Crystal record: Na2Ni3O4 (Immm)

Na2Ni3O4 was derived from Na2Pd3O4 (Immm) by replacing Pd by Ni.

How was it computed?
Structure relaxed by r2SCAN in the program VASP. Also run on that structure: the hybrid HSE06 (VASP). Relaxed separately: PBEsol (Quantum ESPRESSO) and the machine-learned potential MACE-MPA-0.

Computing times, on virtual CPUs of a shared Intel Xeon server
Method | k-points | One run
r2SCAN (VASP) | 10×10×10 | not given
r2SCAN (GPAW) | 10×10×10 | 38 min on 8 CPUs
PBEsol (Quantum ESPRESSO) | 10×10×10 | not given
HSE06 (VASP) | 6×6×6 | not given
MACE-MPA-0 | n/a | under 1 s on 1 CPU
One run is the wall time to compute the 9-atom cell from scratch, at fixed geometry with those k-points, plus any analysis of its bands, orbitals and charges, which differs between methods.

The properties listed below are for a state with no moment on Ni.

Where are the atoms?
The crystal is orthorhombic (Immm). Its primitive cell in POSCAR format:
Na2Ni3O4
1.0
-2.8206 0 0
0 5.1432 0
1.4103 -2.5716 -6.2987
O Na Ni
4 2 3
Direct
0.6094 0.8507 0.2187
0.3906 0.1493 0.7813
0.6094 0.3681 0.2187
0.3906 0.6319 0.7813
0.7944 0.7944 0.5888
0.2056 0.2056 0.4112
0.5 0 0
0.0991 0.5991 0.1981
0.9009 0.4009 0.8019

Na has 4 O at 2.29 Å; Ni has 4 O at 1.88 to 1.92 Å.

What does the calculation predict?
Property | Method and value
Band gap (eV) | r2SCAN gives 0.35, HSE06 gives 2.71, PBEsol gives 0.16
Formation energy (eV/atom) | r2SCAN gives −1.289, PBEsol gives −1.091
Volume per atom (Å³) | r2SCAN gives 10.15, PBEsol gives 10.20, MACE-MPA-0 gives 11.53
Harmonic-mean hole mass (m_e) | r2SCAN gives 1.10

In r2SCAN the gap is direct; the valence edge is mainly Ni d; the conduction edge is mainly Ni d.

What is known of its stability?
At 0 K, MACE-MPA-0 finds it unstable against strain.